Relaxed structures: ZnS

One point defect at a time was put into strained ZnS: S vacancy; Zn vacancy; H interstitial. The perfect cell has 36 atoms. Its lattice was held, and the atoms relaxed.

ZnS (P63mc), under -0.5% of biaxial strain in the (0001) plane, relaxed in PBE (GPAW):
{"group": "P6_3mc", "cell": {"a": 3.827, "c": 6.316}, "sites": [["S", "2b", "1/3", "2/3", 0.3742], ["Zn", "2b", "1/3", "2/3", 0.0008]]}

A neutral S vacancy in ZnS (P63mc), under -0.5% of biaxial strain in the (0001) plane, 36-atom cell, relaxed in PBE (GPAW):
{"group": "R3m", "cell": {"a": 11.481, "c": 18.949}, "sites": [["S", "3a", 0, 0, 0.0151], ["S", "3a", 0, 0, 0.685], ["S", "9b", 0.2174, 0.1087, 0.5134], ["S", "9b", 0.2197, 0.4394, 0.8462], ["S", "9b", 0.2217, 0.4435, 0.5157], ["S", "18c", 0.0106, 0.3425, 0.0151], ["Zn", "3a", 0, 0, 0.1949], ["Zn", "3a", 0, 0, 0.5617], ["Zn", "3a", 0, 0, 0.89], ["Zn", "9b", 0.174, 0.087, 0.3877], ["Zn", "9b", 0.2198, 0.4397, 0.72], ["Zn", "9b", 0.2207, 0.4415, 0.3903], ["Zn", "18c", 0.0046, 0.3368, 0.2244]]}

A neutral Zn vacancy in ZnS (P63mc), under -0.5% of biaxial strain in the (0001) plane, 36-atom cell, spin-polarized, relaxed in PBE (GPAW):
{"group": "R3m", "cell": {"a": 11.481, "c": 18.949}, "sites": [["S", "3a", 0, 0, 0.0134], ["S", "3a", 0, 0, 0.3438], ["S", "3a", 0, 0, 0.6807], ["S", "9b", 0.2203, 0.1101, 0.1801], ["S", "9b", 0.222, 0.4439, 0.5137], ["S", "9b", 0.2222, 0.4444, 0.1807], ["S", "18c", 0.0008, 0.3334, 0.0137], ["Zn", "3a", 0, 0, 0.5561], ["Zn", "3a", 0, 0, 0.889], ["Zn", "9b", 0.2153, 0.1076, 0.3886], ["Zn", "9b", 0.2216, 0.4433, 0.3889], ["Zn", "9b", 0.2222, 0.4443, 0.7246], ["Zn", "18c", 0.0047, 0.3366, 0.8888]]}

A neutral H interstitial in ZnS (P63mc), under -0.5% of biaxial strain in the (0001) plane, 36-atom cell, spin-polarized, relaxed in PBE (GPAW):
{"group": "R3m", "cell": {"a": 11.481, "c": 18.949}, "sites": [["H", "3a", 0, 0, 0.679], ["S", "3a", 0, 0, 0.0672], ["S", "3a", 0, 0, 0.3993], ["S", "3a", 0, 0, 0.762], ["S", "9b", 0.1051, 0.5525, 0.2292], ["S", "9b", 0.1075, 0.5537, 0.5718], ["S", "9b", 0.1108, 0.5554, 0.8998], ["S", "18c", 0.0003, 0.3355, 0.4], ["Zn", "3a", 0, 0, 0.2749], ["Zn", "3a", 0, 0, 0.5887], ["Zn", "3a", 0, 0, 0.9421], ["Zn", "9b", 0.1018, 0.5509, 0.4488], ["Zn", "9b", 0.1082, 0.5541, 0.1059], ["Zn", "9b", 0.111, 0.5555, 0.7752], ["Zn", "18c", 0.0027, 0.3348, 0.2761]]}
